Cs2TaOI4Br (I4mm)

This crystal was built from Cs2TaOCl5 (I4mm) by replacing 20% of the Cl by Br in an ordered pattern, then replacing Cl by I.

Method
We optimised the atoms and lattice with plane-wave r2SCAN in our DFT code, keeping the symmetry. We then ran the hybrid HSE06 (VASP) on the result. For comparison we relaxed it with PBEsol (our DFT code).

Computing times, on virtual CPUs of a shared AMD EPYC server
Method | k-points | One run
r2SCAN (our DFT code) | 5×5×5 | 81 s on 1 CPU
PBEsol (our DFT code) | 5×5×5 | 49 s on 1 CPU
r2SCAN+D3(BJ)-ATM (our DFT code) | 5×5×5 | 2.2 min on 2 CPUs
OFR2 (VASP) | 5×5×5 | not given
HSE06 (VASP) | 3×3×3 | not given
r2SCAN0 (our DFT code) | 3×3×3 | 96 s on 2 CPUs
One run is the wall time to compute the 9-atom cell from scratch, at fixed geometry with those k-points, plus any analysis of its bands, orbitals and charges, which differs between methods.

A machine-learned potential finds that this structure, once disturbed, distorts and gains at least 11 meV per atom. Spin-orbit coupling is left out of the properties listed below, though the crystal holds I. The formation energy's elemental references include the Br2 molecule and the I2 molecule.

Structure
The crystal is tetragonal (I4mm). Its primitive cell in fractional coordinates:
a, b, c = 8.101, 8.101, 8.101 Å; α, β, γ = 120.18°, 120.18°, 89.69°
O 0.0821 0.0821 0
Br 0.4751 0.4751 0
I 0.4941 0.4941 0.4915
I 0.4941 0.0026 0
I 0.0026 0.0026 0.5085
I 0.0026 0.4941 0
Cs 0.4989 0.9989 0.5
Cs 0.9989 0.4989 0.5
Ta 0.2322 0.2322 0

Properties
Band gap (eV): r2SCAN gives 1.52, HSE06 gives 2.11, PBEsol gives 1.02
Formation energy (eV/atom): r2SCAN gives −1.656, PBEsol gives −1.509
Volume per atom (Å³): r2SCAN gives 41.65, PBEsol gives 38.99
Mean electronic permittivity: r2SCAN gives 3.56

In r2SCAN the gap is nearly direct; the valence edge is mainly I p; the conduction edge is mainly Ta d. r2SCAN0 typically makes a semiconductor's gap 0.7 eV too wide. The hybrid r2SCAN0 in our DFT code disagrees on the band gap, giving 3.04 eV.

Stability
At 0 K, r2SCAN finds a vibration that is very soft or unstable.